Relaxed structures: V2CrGaO6

In V2CrGaO6, one V atom in 8 (site 1 of 2) was replaced by Mn, Ni or Pb. All runs used one cell of 40 atoms, in which the atoms and the lattice relaxed.

V2CrGaO6 (R3), spin-polarized, relaxed in r2SCAN+rVV10:
{"group": "R3", "cell": {"a": 4.99, "c": 13.638}, "sites": [["Cr", "3a", 0, 0, 0.4906], ["Ga", "3a", 0, 0, 0.9985], ["O", "9b", 0.0294, 0.3582, 0.0595], ["O", "9b", 0.0295, 0.6713, 0.5602], ["V", "3a", 0, 0, 0.2898], ["V", "3a", 0, 0, 0.7946]]}

Mn substituting for V (site 1 of 2) in V2CrGaO6 (R3), 1 in 8, spin-polarized, relaxed in r2SCAN:
{"group": "R3", "cell": {"a": 10.009, "c": 13.669}, "sites": [["Cr", "3a", 0, 0, 0.5106], ["Cr", "9b", 0.1663, 0.3341, 0.8428], ["Ga", "3a", 0, 0, 0.0012], ["Ga", "9b", 0.1669, 0.334, 0.335], ["Mn", "3a", 0, 0, 0.7146], ["O", "9b", 0.0123, 0.1766, 0.4397], ["O", "9b", 0.014, 0.335, 0.9404], ["O", "9b", 0.0157, 0.8357, 0.9406], ["O", "9b", 0.0161, 0.6786, 0.4392], ["O", "9b", 0.153, 0.0008, 0.1067], ["O", "9b", 0.1576, 0.1564, 0.604], ["O", "9b", 0.16, 0.4773, 0.4414], ["O", "9b", 0.1645, 0.6792, 0.9407], ["V", "3a", 0, 0, 0.2054], ["V", "9b", 0.0016, 0.5019, 0.2054], ["V", "9b", 0.1671, 0.3342, 0.0434]]}

Mn substituting for V (site 1 of 2) in V2CrGaO6 (R3), 1 in 8, spin-polarized, relaxed in PBEsol:
{"group": "R3", "cell": {"a": 9.878, "c": 13.692}, "sites": [["Cr", "3a", 0, 0, 0.5125], ["Cr", "9b", 0.1674, 0.3351, 0.8464], ["Ga", "3a", 0, 0, 0.0026], ["Ga", "9b", 0.1671, 0.3362, 0.3357], ["Mn", "3a", 0, 0, 0.7111], ["O", "9b", 0.0006, 0.6558, 0.1068], ["O", "9b", 0.0008, 0.8451, 0.6057], ["O", "9b", 0.0017, 0.3457, 0.6076], ["O", "9b", 0.0032, 0.1574, 0.1073], ["O", "9b", 0.0088, 0.1777, 0.4409], ["O", "9b", 0.0106, 0.8319, 0.941], ["O", "9b", 0.1621, 0.4845, 0.4411], ["O", "9b", 0.1674, 0.6767, 0.942], ["V", "3a", 0, 0, 0.2013], ["V", "9b", 0.0007, 0.5011, 0.2016], ["V", "9b", 0.1669, 0.8323, 0.0379]]}

Mn substituting for V (site 1 of 2) in V2CrGaO6 (R3), 1 in 8, spin-polarized, relaxed in r2SCAN+rVV10:
{"group": "R3", "cell": {"a": 9.985, "c": 13.626}, "sites": [["Cr", "3a", 0, 0, 0.5105], ["Cr", "9b", 0.1663, 0.3342, 0.8427], ["Ga", "3a", 0, 0, 0.0016], ["Ga", "9b", 0.167, 0.8329, 0.3349], ["Mn", "3a", 0, 0, 0.7139], ["O", "9b", 0.0129, 0.1773, 0.4402], ["O", "9b", 0.0146, 0.3354, 0.9407], ["O", "9b", 0.0151, 0.8357, 0.9404], ["O", "9b", 0.0157, 0.6781, 0.4388], ["O", "9b", 0.1532, 0.001, 0.1066], ["O", "9b", 0.1572, 0.1564, 0.6042], ["O", "9b", 0.1604, 0.4779, 0.4411], ["O", "9b", 0.1646, 0.6791, 0.9407], ["V", "3a", 0, 0, 0.2057], ["V", "9b", 0.0006, 0.5013, 0.2055], ["V", "9b", 0.1671, 0.3342, 0.0435]]}

Ni substituting for V (site 1 of 2) in V2CrGaO6 (R3), 1 in 8, spin-polarized, relaxed in r2SCAN:
{"group": "R3", "cell": {"a": 9.973, "c": 13.668}, "sites": [["Cr", "3a", 0, 0, 0.5115], ["Cr", "9b", 0.0001, 0.4988, 0.5091], ["Ga", "3a", 0, 0, 0.0029], ["Ga", "9b", 0.1695, 0.3394, 0.3345], ["Ni", "3a", 0, 0, 0.7091], ["O", "9b", 0.0024, 0.8453, 0.6044], ["O", "9b", 0.013, 0.1796, 0.4419], ["O", "9b", 0.0136, 0.8351, 0.9402], ["O", "9b", 0.0136, 0.6768, 0.4384], ["O", "9b", 0.0157, 0.3351, 0.9416], ["O", "9b", 0.1531, 0.0001, 0.1071], ["O", "9b", 0.1623, 0.4806, 0.4406], ["O", "9b", 0.1641, 0.6779, 0.9413], ["V", "3a", 0, 0, 0.2068], ["V", "9b", 0.1673, 0.8308, 0.5374], ["V", "9b", 0.1676, 0.8323, 0.0434]]}

Ni substituting for V (site 1 of 2) in V2CrGaO6 (R3), 1 in 8, spin-polarized, relaxed in PBEsol:
{"group": "R3", "cell": {"a": 9.846, "c": 13.703}, "sites": [["Cr", "3a", 0, 0, 0.5125], ["Cr", "9b", 0.1665, 0.3335, 0.8461], ["Ga", "3a", 0, 0, 0.0034], ["Ga", "9b", 0.1696, 0.342, 0.3358], ["Ni", "3a", 0, 0, 0.7088], ["O", "9b", 0.0002, 0.6559, 0.1065], ["O", "9b", 0.0029, 0.3465, 0.608], ["O", "9b", 0.0032, 0.8467, 0.6048], ["O", "9b", 0.0035, 0.1577, 0.1077], ["O", "9b", 0.0083, 0.1789, 0.4415], ["O", "9b", 0.0099, 0.8315, 0.9412], ["O", "9b", 0.1623, 0.4854, 0.4413], ["O", "9b", 0.1661, 0.6749, 0.9427], ["V", "3a", 0, 0, 0.2024], ["V", "9b", 0.167, 0.8329, 0.5341], ["V", "9b", 0.1672, 0.8314, 0.0378]]}

Ni substituting for V (site 1 of 2) in V2CrGaO6 (R3), 1 in 8, spin-polarized, relaxed in r2SCAN+rVV10:
{"group": "R3", "cell": {"a": 9.951, "c": 13.633}, "sites": [["Cr", "3a", 0, 0, 0.5112], ["Cr", "9b", 0.0003, 0.4989, 0.5092], ["Ga", "3a", 0, 0, 0.0033], ["Ga", "9b", 0.1698, 0.8302, 0.3344], ["Ni", "3a", 0, 0, 0.7087], ["O", "9b", 0.0025, 0.8454, 0.6042], ["O", "9b", 0.0133, 0.8353, 0.9403], ["O", "9b", 0.0134, 0.6765, 0.4383], ["O", "9b", 0.0135, 0.18, 0.4419], ["O", "9b", 0.0157, 0.335, 0.9419], ["O", "9b", 0.1534, 0.0003, 0.1072], ["O", "9b", 0.1624, 0.481, 0.4403], ["O", "9b", 0.1639, 0.6776, 0.9413], ["V", "3a", 0, 0, 0.2072], ["V", "9b", 0.1674, 0.335, 0.0435], ["V", "9b", 0.1677, 0.8306, 0.5372]]}

Pb substituting for V (site 1 of 2) in V2CrGaO6 (R3), 1 in 8, spin-polarized, relaxed in r2SCAN:
{"group": "R3", "cell": {"a": 10.154, "c": 13.689}, "sites": [["Cr", "3a", 0, 0, 0.5106], ["Cr", "9b", 0.1691, 0.3416, 0.8436], ["Ga", "3a", 0, 0, 0.9996], ["Ga", "9b", 0.0062, 0.5019, 0.0006], ["O", "9b", 0.0023, 0.1511, 0.1065], ["O", "9b", 0.0077, 0.1675, 0.4389], ["O", "9b", 0.0164, 0.837, 0.937], ["O", "9b", 0.0171, 0.3369, 0.9402], ["O", "9b", 0.0209, 0.6802, 0.4386], ["O", "9b", 0.1299, 0.4446, 0.4422], ["O", "9b", 0.1661, 0.6798, 0.9407], ["O", "9b", 0.1666, 0.1591, 0.5999], ["Pb", "3a", 0, 0, 0.7387], ["V", "3a", 0, 0, 0.2047], ["V", "9b", 0.0098, 0.5044, 0.2062], ["V", "9b", 0.1653, 0.8308, 0.0444]]}

Pb substituting for V (site 1 of 2) in V2CrGaO6 (R3), 1 in 8, spin-polarized, relaxed in PBEsol:
{"group": "R3", "cell": {"a": 10.059, "c": 13.645}, "sites": [["Cr", "3a", 0, 0, 0.5147], ["Cr", "9b", 0.1726, 0.3476, 0.8459], ["Ga", "3a", 0, 0, 0.9977], ["Ga", "9b", 0.0009, 0.4981, 0.0002], ["O", "9b", 0.0004, 0.1655, 0.4432], ["O", "9b", 0.0083, 0.1555, 0.1053], ["O", "9b", 0.0114, 0.8322, 0.9343], ["O", "9b", 0.0158, 0.3347, 0.9398], ["O", "9b", 0.0165, 0.681, 0.4388], ["O", "9b", 0.1234, 0.4428, 0.442], ["O", "9b", 0.1618, 0.1581, 0.6035], ["O", "9b", 0.1689, 0.6747, 0.9428], ["Pb", "3a", 0, 0, 0.7452], ["V", "3a", 0, 0, 0.1997], ["V", "9b", 0.0142, 0.5053, 0.2032], ["V", "9b", 0.1659, 0.8285, 0.0385]]}

Pb substituting for V (site 1 of 2) in V2CrGaO6 (R3), 1 in 8, spin-polarized, relaxed in r2SCAN+rVV10:
{"group": "R3", "cell": {"a": 10.132, "c": 13.636}, "sites": [["Cr", "3a", 0, 0, 0.511], ["Cr", "9b", 0.1695, 0.3417, 0.8433], ["Ga", "3a", 0, 0, 0.9995], ["Ga", "9b", 0.0061, 0.5017, 0.0005], ["O", "9b", 0.0022, 0.151, 0.1063], ["O", "9b", 0.0074, 0.1672, 0.439], ["O", "9b", 0.0161, 0.8369, 0.9368], ["O", "9b", 0.0172, 0.3369, 0.9401], ["O", "9b", 0.0209, 0.6804, 0.4386], ["O", "9b", 0.1294, 0.4444, 0.4417], ["O", "9b", 0.166, 0.6796, 0.9406], ["O", "9b", 0.1663, 0.1588, 0.6005], ["Pb", "3a", 0, 0, 0.7397], ["V", "3a", 0, 0, 0.2048], ["V", "9b", 0.01, 0.5042, 0.2064], ["V", "9b", 0.1652, 0.8307, 0.0443]]}
